Relaxed structures: Ta2W2S3Se5

One point defect at a time was put into Ta2W2S3Se5: Se vacancy (site 1 of 5); Se-on-W antisite (site 1 of 2); W vacancy (site 2 of 2). The perfect cell has 48 atoms. Its lattice was held, and the atoms relaxed.

A neutral Se vacancy (site 1 of 5) in Ta2W2S3Se5 (P3m1), 48-atom cell, relaxed in r2SCAN+rVV10:
{"group": "P3m1", "cell": {"a": 6.652, "c": 25.571}, "sites": [["S", "1a", 0, 0, 0.4355], ["S", "1a", 0, 0, 0.8119], ["S", "1b", "1/3", "2/3", 0.1888], ["S", "3d", 0.333, 0.1665, 0.1889], ["S", "3d", 0.5, 0, 0.8119], ["S", "3d", 0.5034, 0.0067, 0.4343], ["Se", "1a", 0, 0, 0.9389], ["Se", "1b", "1/3", "2/3", 0.0651], ["Se", "1b", "1/3", "2/3", 0.5572], ["Se", "1b", "1/3", "2/3", 0.6906], ["Se", "3d", 0.0023, 0.5011, 0.3113], ["Se", "3d", 0.3332, 0.1666, 0.5574], ["Se", "3d", 0.3334, 0.1667, 0.065], ["Se", "3d", 0.3335, 0.1667, 0.6905], ["Se", "3d", 0.5, 0, 0.9389], ["Ta", "1a", 0, 0, 0.624], ["Ta", "1b", "1/3", "2/3", 0.8715], ["Ta", "3d", 0.0004, 0.5002, 0.6239], ["Ta", "3d", 0.3333, 0.1666, 0.8715], ["W", "1a", 0, 0, 0.1303], ["W", "1b", "1/3", "2/3", 0.3766], ["W", "3d", 0.323, 0.1615, 0.3762], ["W", "3d", 0.5, 0, 0.1303]]}

A neutral Se vacancy (site 1 of 5) in Ta2W2S3Se5 (P3m1), 48-atom cell, relaxed in rVV10:
{"group": "P3m1", "cell": {"a": 6.744, "c": 25.6}, "sites": [["S", "1a", 0, 0, 0.4362], ["S", "1a", 0, 0, 0.8112], ["S", "1b", "1/3", "2/3", 0.1901], ["S", "3d", 0, 0.5, 0.8112], ["S", "3d", 0.333, 0.1665, 0.1902], ["S", "3d", 0.5034, 0.0068, 0.4345], ["Se", "1a", 0, 0, 0.94], ["Se", "1b", "1/3", "2/3", 0.0644], ["Se", "1b", "1/3", "2/3", 0.5559], ["Se", "1b", "1/3", "2/3", 0.6916], ["Se", "3d", 0.0021, 0.5011, 0.3097], ["Se", "3d", 0.3331, 0.1666, 0.556], ["Se", "3d", 0.3334, 0.1667, 0.0644], ["Se", "3d", 0.3335, 0.1667, 0.6916], ["Se", "3d", 0.5, 0, 0.94], ["Ta", "1a", 0, 0, 0.6239], ["Ta", "1b", "1/3", "2/3", 0.8714], ["Ta", "3d", 0.0002, 0.5001, 0.6237], ["Ta", "3d", 0.3333, 0.1667, 0.8714], ["W", "1a", 0, 0, 0.1309], ["W", "1b", "1/3", "2/3", 0.3763], ["W", "3d", 0.3217, 0.1608, 0.3758], ["W", "3d", 0.5001, 0.0001, 0.1309]]}

A neutral Se-on-W antisite (site 1 of 2) in Ta2W2S3Se5 (P3m1), 48-atom cell, relaxed in r2SCAN+rVV10:
48
Lattice="3.3259 5.7607 0 -6.6519 0 0 0 0 25.5708" pbc="T T T"
Se -3.353 0.015 1.662
Se -0.027 0.015 1.66
Se -1.691 2.896 1.661
Se 1.636 2.896 1.66
W -5.017 0.976 3.331
W -1.689 0.976 3.331
W -3.354 3.857 3.332
W -0.026 3.855 3.331
S -3.352 0.015 4.827
S -0.027 0.017 4.828
S -1.691 2.896 4.828
S 1.635 2.895 4.828
Se -1.741 0.871 7.926
Se -3.405 3.886 7.934
Se 0.038 3.952 7.926
Se -5.03 0.984 7.998
W 1.667 2.98 9.641
W 3.242 5.708 9.641
W -3.36 0.019 9.66
Se -1.039 2.52 9.683
S -5.019 0.978 11.123
S -3.378 3.871 11.107
S -1.744 0.826 11.221
S 0.076 3.977 11.221
Se -4.982 2.876 14.235
Se -3.319 5.757 14.235
Se -3.329 0.002 14.263
Se -1.666 2.882 14.267
Ta -1.639 0.946 15.951
Ta -5.009 0.971 15.951
Ta 0.024 3.826 15.951
Ta -3.348 3.853 15.953
Se -3.328 0.001 17.638
Se -1.664 2.881 17.637
Se -4.984 2.877 17.667
Se -3.321 5.758 17.667
S -1.681 0.969 20.747
S -0.017 3.851 20.747
S -4.999 0.966 20.757
S -3.337 3.846 20.76
Ta -3.331 0.003 22.277
Ta -0.023 0.016 22.274
Ta -1.665 2.882 22.276
Ta 1.637 2.892 22.274
Se -5.003 0.968 23.995
Se -1.678 0.969 24.006
Se -3.34 3.848 23.992
Se -0.015 3.849 24.006

A neutral Se-on-W antisite (site 1 of 2) in Ta2W2S3Se5 (P3m1), 48-atom cell, relaxed in rVV10:
48
Lattice="3.3721 5.8406 0 -6.7441 0 0 0 0 25.6005" pbc="T T T"
Se -3.388 0.009 1.636
Se -0.017 0.009 1.634
Se -1.703 2.93 1.636
Se 1.669 2.93 1.634
W -5.076 0.984 3.338
W -1.701 0.983 3.339
W -3.39 3.904 3.34
W -0.016 3.902 3.339
S -3.389 0.009 4.852
S -0.016 0.01 4.854
S -1.704 2.93 4.856
S 1.669 2.929 4.854
Se -1.765 0.871 7.892
Se -3.441 3.933 7.919
Se 0.049 4.013 7.892
Se -5.102 0.999 7.979
W -3.41 0.022 9.672
Se -1.05 2.553 9.68
W 1.692 3.025 9.654
W 3.284 5.782 9.654
S -3.427 3.925 11.145
S -5.091 0.992 11.154
S -1.772 0.831 11.256
S 0.08 4.039 11.256
Se -3.385 0.007 14.243
Se -0.007 0.005 14.234
Se -1.698 2.927 14.24
Se 1.678 2.924 14.234
Ta -5.073 0.982 15.974
Ta -1.689 0.978 15.972
Ta -3.387 3.902 15.973
Ta -0.006 3.894 15.972
Se -3.382 0.006 17.702
Se -0.01 0.004 17.71
Se -1.696 2.926 17.702
Se 1.677 2.926 17.71
S -5.072 0.982 20.759
S -1.701 0.982 20.759
S -3.387 3.902 20.759
S -0.015 3.902 20.759
Ta -3.386 0.008 22.3
Ta -0.015 0.009 22.3
Ta -1.7 2.928 22.299
Ta 1.671 2.929 22.3
Se -5.073 0.982 24.056
Se -1.701 0.982 24.057
Se -3.387 3.902 24.056
Se -0.015 3.902 24.057

A neutral W vacancy (site 2 of 2) in Ta2W2S3Se5 (P3m1), 48-atom cell, relaxed in r2SCAN+rVV10:
{"group": "P3m1", "cell": {"a": 6.652, "c": 25.571}, "sites": [["S", "1a", 0, 0, 0.4345], ["S", "1a", 0, 0, 0.8139], ["S", "1b", "1/3", "2/3", 0.1883], ["S", "3d", 0.0001, 0.5, 0.4345], ["S", "3d", 0.0039, 0.502, 0.8113], ["S", "3d", 0.3342, 0.1671, 0.1878], ["Se", "1a", 0, 0, 0.3107], ["Se", "1a", 0, 0, 0.937], ["Se", "1b", "1/3", "2/3", 0.0697], ["Se", "1b", "1/3", "2/3", 0.5575], ["Se", "1b", "1/3", "2/3", 0.6902], ["Se", "3d", 0.0016, 0.5008, 0.9395], ["Se", "3d", 0.333, 0.1665, 0.6905], ["Se", "3d", 0.3332, 0.1666, 0.5572], ["Se", "3d", 0.3473, 0.1737, 0.0636], ["Se", "3d", 0.5001, 0.0002, 0.3107], ["Ta", "1a", 0, 0, 0.6238], ["Ta", "1b", "1/3", "2/3", 0.8715], ["Ta", "3d", 0.3452, 0.1726, 0.8714], ["Ta", "3d", 0.5005, 0.0011, 0.6239], ["W", "1b", "1/3", "2/3", 0.3759], ["W", "3d", 0.3333, 0.1667, 0.3759], ["W", "3d", 0.5094, 0.0187, 0.1328]]}

A neutral W vacancy (site 2 of 2) in Ta2W2S3Se5 (P3m1), 48-atom cell, relaxed in rVV10:
{"group": "P3m1", "cell": {"a": 6.744, "c": 25.6}, "sites": [["S", "1a", 0, 0, 0.4352], ["S", "1a", 0, 0, 0.8114], ["S", "1b", "1/3", "2/3", 0.1896], ["S", "3d", 0.0001, 0.5001, 0.4352], ["S", "3d", 0.3326, 0.1663, 0.1886], ["S", "3d", 0.5003, 0.0007, 0.8109], ["Se", "1a", 0, 0, 0.3095], ["Se", "1a", 0, 0, 0.9402], ["Se", "1b", "1/3", "2/3", 0.0688], ["Se", "1b", "1/3", "2/3", 0.5559], ["Se", "1b", "1/3", "2/3", 0.6915], ["Se", "3d", 0.0013, 0.5007, 0.94], ["Se", "3d", 0.3333, 0.1666, 0.6915], ["Se", "3d", 0.3334, 0.1667, 0.5559], ["Se", "3d", 0.3462, 0.1731, 0.0628], ["Se", "3d", 0.5001, 0.0003, 0.3095], ["Ta", "1a", 0, 0, 0.6237], ["Ta", "1b", "1/3", "2/3", 0.8708], ["Ta", "3d", 0.334, 0.167, 0.8716], ["Ta", "3d", 0.5, 0, 0.6238], ["W", "1b", "1/3", "2/3", 0.3759], ["W", "3d", 0.3333, 0.1667, 0.376], ["W", "3d", 0.5086, 0.0173, 0.1334]]}
